Crystal record: La8Bi2Te4SeS (C2/m)

This crystal was modelled from La4SbTe2Se (P2/m) by replacing 50% of the Se by S in an ordered pattern, then replacing Sb by Bi.

How was it computed?
Structure relaxed by r2SCAN in our DFT code. Relaxed separately: the hybrid HSE06 (our DFT code) and PBEsol (our DFT code).

Computing times, on virtual CPUs of a shared AMD EPYC server
Method | k-points | One run
r2SCAN (our DFT code) | 5×5×5 | 2.6 min on 2 CPUs
PBEsol (our DFT code) | 5×5×5 | 94 s on 2 CPUs
r2SCAN+SOC (our DFT code) | 5×5×5 | 4 min on 8 CPUs
HSE06 (our DFT code) | 5×5×5 | 76 s on 16 CPUs
One run is the wall time to compute the 16-atom cell from scratch, at fixed geometry with those k-points, plus any analysis of its bands, orbitals and charges, which differs between methods.

The formation energy's elemental references include the S8 molecule. HSE06 tends to make a metal's bands too wide and its moments too large, so a GGA is often nearer to measurement. The density of states is a broadened average over interpolated bands, and can be 20% or more from the value at the Fermi level itself.

Where are the atoms?
data_La8Bi2Te4SeS
_symmetry_space_group_name_H-M 'C2/m'
_symmetry_Int_Tables_number 12
_cell_length_a 15.729
_cell_length_b 9.05
_cell_length_c 9.12
_cell_angle_alpha 90
_cell_angle_beta 125.22
_cell_angle_gamma 90
loop_
_atom_site_label
_atom_site_fract_x
_atom_site_fract_y
_atom_site_fract_z
S1 0 0.5 0
Se1 0 0 0
Bi1 0.25 0.25 0
Te1 0 0 0.5
Te2 0 0.5 0.5
Te3 0.25 0.25 0.5
La1 0.0003 0.2565 0.2284
La2 0.7352 0 0.2359
La3 0.2414 0 0.2418

What does the calculation predict?
Property | r2SCAN | HSE06 | PBEsol
Formation energy (eV/atom) | −1.816 | −1.788 | −1.579
Volume per atom (Å³) | 33.14 | 32.65 | 31.63
Bulk modulus (GPa) | 59 | n/a | 63
Density of states within 0.4 eV of E_F (states/eV per atom) | 0.54 | 0.40 | 0.55
Shear modulus (GPa) | 31 | n/a | 31
Debye temperature from elasticity (K) | 221 | n/a | 219

It has no band gap in r2SCAN. It has none in HSE06 either. BEEF-vdW in the program VASP disagrees on the density of states within 0.4 eV of E_F, giving 0.73 states/eV per atom.

What is known of its stability?
At 0 K, PBEsol finds no imaginary vibration at the zone centre.